Monoclinic HfZr2S4Se2 from first principles

This crystal was modelled from Hf3S4Se2 (C2/m; itself made from HfS2 by substitution) by replacing 66.7% of the Hf by Zr in an ordered pattern.

Our DFT code relaxed the cell in PBE+D3(BJ), with our DFT code's soft PAW datasets, plane waves to 420 eV, Gaussian smearing of 0.02 eV. That geometry also served for the hybrid HSE06@PBE (GPAW). A copy was also relaxed with the machine-learned potential PET-OMat-S+D3(BJ).

Computing times, on virtual CPUs of a shared Intel Xeon (Granite Rapids) server
Method | k-points | One run
PBE+D3(BJ) (our DFT code) | 7×7×3 | 2.9 min on 1 CPU
r2SCAN+D3(BJ) (our DFT code) | 7×7×3 | 4.7 min on 1 CPU
HSE06@PBE (GPAW) | 4×4×2 | not given
PET-OMat-S+D3(BJ) | n/a | under 1 s on 1 CPU
One run is the wall time to compute the 9-atom cell from scratch, at fixed geometry with those k-points, plus any analysis of its bands, orbitals and charges, which differs between methods.

The formation energy's elemental references include the S8 molecule.

Band gap (eV): PBE+D3(BJ) gives 0.47, HSE06@PBE gives 1.37
Formation energy (eV/atom): PBE+D3(BJ) gives −1.566, PET-OMat-S+D3(BJ) gives −1.569
Volume per atom (Å³): PBE+D3(BJ) gives 22.66, PET-OMat-S+D3(BJ) gives 22.66
Bulk modulus (GPa): PBE+D3(BJ) gives 38, PET-OMat-S+D3(BJ) gives 37

In PBE+D3(BJ) the gap is indirect; the valence edge is mainly Se p and S p; the conduction edge is mainly Zr d.

At 0 K, PBE+D3(BJ) finds no imaginary vibration at the zone centre.

data_HfZr2S4Se2
_symmetry_space_group_name_H-M 'Cm'
_symmetry_Int_Tables_number 8
_cell_length_a 13.336
_cell_length_b 3.66
_cell_length_c 8.629
_cell_angle_alpha 90
_cell_angle_beta 104.43
_cell_angle_gamma 90
loop_
_atom_site_label
_atom_site_fract_x
_atom_site_fract_y
_atom_site_fract_z
S1 0.8067 0 0.36
S2 0.8593 0 0.9721
S3 0.139 0 0.0243
S4 0.194 0 0.6427
Se1 0.5364 0 0.2948
Se2 0.4644 0 0.7055
Zr1 0.3308 0 0.1658
Hf1 0.669 0 0.8345
Zr2 0.0004 0 0.5003